Relaxed structures: Hg3SSe2

Films of Hg3SSe2 with (100) faces were cut to different thicknesses. Each has the bulk's composition, and bare surfaces. Indices refer to the conventional cell of the ordered crystal (Cmc21). On the hexagonal axes of the simpler crystal in which S and Se aren't told apart, (100) is of the type {11-20}. The in-plane lattice was held at the bulk's, and all atoms relaxed.

The (100) surface of Hg3SSe2 (Cmc21), 6.4 Å film, relaxed in r2SCAN:
12
Lattice="7.4619 0 0 0 7.0488 0 0 0 17.2321" pbc="T T F"
Se 1.453 1.016 6.318
Se 6.009 4.54 6.318
Hg 0.799 3.44 6.934
Hg 6.663 6.965 6.934
Hg 2.562 0.194 8.616
S 5.045 1.046 8.616
Hg 4.9 3.719 8.616
S 2.417 4.571 8.616
Hg 0.799 3.44 10.298
Hg 6.663 6.965 10.298
Se 1.453 1.016 10.914
Se 6.009 4.54 10.914

The (100) surface of Hg3SSe2 (Cmc21), 6.4 Å film, relaxed in PBEsol:
12
Lattice="7.4024 0 0 0 6.9841 0 0 0 17.2321" pbc="T T F"
Se 1.424 1.004 6.333
Se 5.979 4.496 6.333
Hg 0.822 3.425 6.967
Hg 6.58 6.917 6.967
Hg 2.492 0.168 8.616
S 4.963 1.032 8.616
Hg 4.91 3.66 8.616
S 2.44 4.524 8.616
Hg 0.822 3.425 10.265
Hg 6.58 6.917 10.265
Se 1.424 1.004 10.899
Se 5.979 4.496 10.899

The (100) surface of Hg3SSe2 (Cmc21), 12.8 Å film, relaxed in r2SCAN:
24
Lattice="7.4619 0 0 0 7.0488 0 0 0 23.6468" pbc="T T F"
Se 1.31 0.993 6.264
Se 6.152 4.517 6.264
Hg 0.892 3.421 7.1
Hg 6.569 6.946 7.1
Hg 2.573 0.022 8.349
Hg 4.889 3.547 8.349
S 4.948 0.988 8.68
S 2.514 4.513 8.68
Se 1.263 1.023 10.595
Se 6.199 4.548 10.595
Hg 6.2 0.18 10.887
Hg 1.262 3.705 10.887
Hg 2.469 0.18 12.76
Hg 4.993 3.705 12.76
Se 4.994 1.023 13.051
Se 2.468 4.548 13.051
S 1.217 0.988 14.967
S 6.245 4.513 14.967
Hg 6.303 0.022 15.298
Hg 1.158 3.547 15.298
Hg 4.623 3.421 16.547
Hg 2.839 6.946 16.547
Se 5.04 0.993 17.383
Se 2.421 4.517 17.383

The (100) surface of Hg3SSe2 (Cmc21), 12.8 Å film, relaxed in PBEsol:
24
Lattice="7.4024 0 0 0 6.9841 0 0 0 23.6468" pbc="T T F"
Se 1.32 0.98 6.316
Se 6.082 4.472 6.316
Hg 0.877 3.394 7.113
Hg 6.526 6.887 7.113
Hg 2.514 0.043 8.446
Hg 4.888 3.535 8.446
S 4.899 0.982 8.672
S 2.503 4.474 8.672
Se 1.26 0.995 10.655
Se 6.143 4.487 10.655
Hg 6.139 0.173 10.802
Hg 1.264 3.665 10.802
Hg 2.437 0.173 12.844
Hg 4.965 3.665 12.844
Se 4.961 0.995 12.992
Se 2.442 4.487 12.992
S 1.198 0.982 14.975
S 6.204 4.474 14.975
Hg 6.215 0.043 15.201
Hg 1.187 3.535 15.201
Hg 4.578 3.394 16.534
Hg 2.824 6.887 16.534
Se 5.021 0.98 17.331
Se 2.381 4.472 17.331

The (100) surface of Hg3SSe2 (Cmc21), 19.2 Å film, relaxed in r2SCAN:
36
Lattice="7.4619 0 0 0 7.0488 0 0 0 30.0615" pbc="T T F"
Se 1.34 0.968 6.248
Se 6.122 4.492 6.248
Hg 0.873 3.399 7.032
Hg 6.589 6.923 7.032
Hg 2.545 0.029 8.393
Hg 4.917 3.554 8.393
S 4.952 0.973 8.606
S 2.51 4.497 8.606
Se 1.279 0.987 10.632
Se 6.183 4.511 10.632
Hg 6.201 0.157 10.759
Hg 1.261 3.682 10.759
Hg 2.418 0.172 12.883
Se 4.972 1.005 12.933
Hg 5.044 3.697 12.883
Se 2.49 4.529 12.933
Hg 6.316 0.009 15.031
S 1.231 0.971 15.031
Hg 1.146 3.533 15.031
S 6.231 4.496 15.031
Se 4.972 1.005 17.129
Se 2.49 4.529 17.129
Hg 2.418 0.172 17.178
Hg 5.044 3.697 17.178
Hg 6.201 0.157 19.302
Hg 1.261 3.682 19.302
Se 1.279 0.987 19.429
Se 6.183 4.511 19.429
S 4.952 0.973 21.456
S 2.51 4.497 21.456
Hg 2.545 0.029 21.668
Hg 4.917 3.554 21.668
Hg 0.873 3.399 23.03
Hg 6.589 6.923 23.03
Se 1.34 0.968 23.814
Se 6.122 4.492 23.814

The (100) surface of Hg3SSe2 (Cmc21), 19.2 Å film, relaxed in PBEsol:
36
Lattice="7.4024 0 0 0 6.9841 0 0 0 30.0615" pbc="T T F"
Se 1.335 0.965 6.322
Se 6.068 4.457 6.322
Hg 0.868 3.381 7.094
Hg 6.535 6.873 7.094
Hg 2.5 0.039 8.478
Hg 4.902 3.531 8.478
S 4.899 0.969 8.649
S 2.504 4.461 8.649
Se 1.267 0.972 10.689
Se 6.135 4.464 10.689
Hg 6.145 0.152 10.753
Hg 1.257 3.644 10.753
Hg 2.414 0.158 12.925
Se 4.941 0.983 12.937
Hg 4.988 3.65 12.925
Se 2.461 4.475 12.937
Hg 6.26 0.011 15.031
S 1.217 0.96 15.031
Hg 1.143 3.503 15.031
S 6.185 4.452 15.031
Hg 2.414 0.158 17.137
Se 4.941 0.983 17.125
Hg 4.988 3.65 17.137
Se 2.461 4.475 17.125
Hg 6.145 0.152 19.309
Hg 1.257 3.644 19.309
Se 1.267 0.972 19.373
Se 6.135 4.464 19.373
S 4.899 0.969 21.412
S 2.504 4.461 21.412
Hg 2.5 0.039 21.583
Hg 4.902 3.531 21.583
Hg 0.868 3.381 22.968
Hg 6.535 6.873 22.968
Se 1.335 0.965 23.739
Se 6.068 4.457 23.739
